Relaxed structures: Na2BrI

The crystal structure of Na2BrI was changed from Imma to P4/mmm or R-3m. The composition was held, and the atoms and the lattice relaxed within each structure's symmetry.

Na2BrI (Imma), relaxed in PBEsol (VASP):
{"group": "Imma", "cell": {"a": 8.724, "b": 12.346, "c": 8.726}, "sites": [["Br", "4a", 0, 0, 0], ["Br", "4d", 0.25, 0.25, 0.75], ["I", "4b", 0, 0, 0.5], ["I", "4c", 0.25, 0.25, 0.25], ["Na", "4e", 0, 0.25, 0.5136], ["Na", "4e", 0, 0.25, 0.9886], ["Na", "8g", 0.25, 0.0063, 0.75]]}

Na2BrI (Imma), relaxed in LDA (GPAW):
{"group": "Imma", "cell": {"a": 8.548, "b": 12.094, "c": 8.543}, "sites": [["Br", "4b", 0, 0, 0.5], ["Br", "4d", 0.25, 0.25, 0.75], ["I", "4a", 0, 0, 0], ["I", "4c", 0.25, 0.25, 0.25], ["Na", "4e", 0, 0.25, 0.5121], ["Na", "4e", 0, 0.25, 0.9862], ["Na", "8g", 0.25, 0.0066, 0.75]]}

Na2BrI (Imma), relaxed in r2SCAN (GPAW):
{"group": "Imma", "cell": {"a": 8.805, "b": 12.458, "c": 8.802}, "sites": [["Br", "4b", 0, 0, 0.5], ["Br", "4d", 0.25, 0.25, 0.75], ["I", "4a", 0, 0, 0], ["I", "4c", 0.25, 0.25, 0.25], ["Na", "4e", 0, 0.25, 0.5115], ["Na", "4e", 0, 0.25, 0.9866], ["Na", "8g", 0.25, 0.0062, 0.75]]}

Na2BrI (Imma), relaxed in MS0 (VASP):
{"group": "Imma", "cell": {"a": 8.778, "b": 12.4, "c": 8.727}, "sites": [["Br", "4b", 0, 0, 0.5], ["Br", "4d", 0.25, 0.25, 0.75], ["I", "4a", 0, 0, 0], ["I", "4c", 0.25, 0.25, 0.25], ["Na", "4e", 0, 0.25, 0.5154], ["Na", "4e", 0, 0.25, 0.9845], ["Na", "8g", 0.25, 0.0034, 0.75]]}

Na2BrI (Imma), relaxed in HSEsol (VASP):
{"group": "Imma", "cell": {"a": 8.707, "b": 12.324, "c": 8.709}, "sites": [["Br", "4a", 0, 0, 0], ["Br", "4d", 0.25, 0.25, 0.75], ["I", "4b", 0, 0, 0.5], ["I", "4c", 0.25, 0.25, 0.25], ["Na", "4e", 0, 0.25, 0.5136], ["Na", "4e", 0, 0.25, 0.9885], ["Na", "8g", 0.25, 0.0063, 0.75]]}

Na2BrI (Imma), relaxed in PBEsol+D3 (SIESTA):
{"group": "Imma", "cell": {"a": 8.643, "b": 12.223, "c": 8.628}, "sites": [["Br", "4a", 0, 0, 0], ["Br", "4d", 0.25, 0.25, 0.75], ["I", "4b", 0, 0, 0.5], ["I", "4c", 0.25, 0.25, 0.25], ["Na", "4e", 0, 0.25, 0.5115], ["Na", "4e", 0, 0.25, 0.9898], ["Na", "8g", 0.25, 0.0062, 0.75]]}

Na2BrI (P4/mmm), relaxed in PBEsol (VASP):
{"group": "P4/mmm", "cell": {"a": 4.375, "c": 6.169}, "sites": [["Br", "1c", 0.5, 0.5, 0], ["I", "1b", 0, 0, 0.5], ["Na", "1a", 0, 0, 0], ["Na", "1d", 0.5, 0.5, 0.5]]}

Na2BrI (P4/mmm), relaxed in HSE06 (VASP):
{"group": "P4/mmm", "cell": {"a": 4.429, "c": 6.247}, "sites": [["Br", "1c", 0.5, 0.5, 0], ["I", "1b", 0, 0, 0.5], ["Na", "1a", 0, 0, 0], ["Na", "1d", 0.5, 0.5, 0.5]]}

Na2BrI (P4/mmm), relaxed in PBEsol+D3 (SIESTA):
{"group": "P4/mmm", "cell": {"a": 4.329, "c": 6.101}, "sites": [["Br", "1c", 0.5, 0.5, 0], ["I", "1b", 0, 0, 0.5], ["Na", "1a", 0, 0, 0], ["Na", "1d", 0.5, 0.5, 0.5]]}

Na2BrI (R-3m), relaxed in PBEsol (VASP):
{"group": "R-3m", "cell": {"a": 4.355, "c": 21.338}, "sites": [["Br", "3b", 0, 0, 0.5], ["I", "3a", 0, 0, 0], ["Na", "6c", 0, 0, 0.2438]]}

Na2BrI (R-3m), relaxed in LDA (GPAW):
{"group": "R-3m", "cell": {"a": 4.269, "c": 20.874}, "sites": [["Br", "3b", 0, 0, 0.5], ["I", "3a", 0, 0, 0], ["Na", "6c", 0, 0, 0.2435]]}

Na2BrI (R-3m), relaxed in r2SCAN (GPAW):
{"group": "R-3m", "cell": {"a": 4.397, "c": 21.518}, "sites": [["Br", "3b", 0, 0, 0.5], ["I", "3a", 0, 0, 0], ["Na", "6c", 0, 0, 0.2438]]}

Na2BrI (R-3m), relaxed in MS0 (VASP):
{"group": "R-3m", "cell": {"a": 4.387, "c": 21.345}, "sites": [["Br", "3b", 0, 0, 0.5], ["I", "3a", 0, 0, 0], ["Na", "6c", 0, 0, 0.2423]]}

Na2BrI (R-3m), relaxed in HSEsol (VASP):
{"group": "R-3m", "cell": {"a": 4.342, "c": 21.29}, "sites": [["Br", "3b", 0, 0, 0.5], ["I", "3a", 0, 0, 0], ["Na", "6c", 0, 0, 0.2438]]}

Na2BrI (R-3m), relaxed in PBEsol+D3 (SIESTA):
{"group": "R-3m", "cell": {"a": 4.32, "c": 21.059}, "sites": [["Br", "3b", 0, 0, 0.5], ["I", "3a", 0, 0, 0], ["Na", "6c", 0, 0, 0.2443]]}
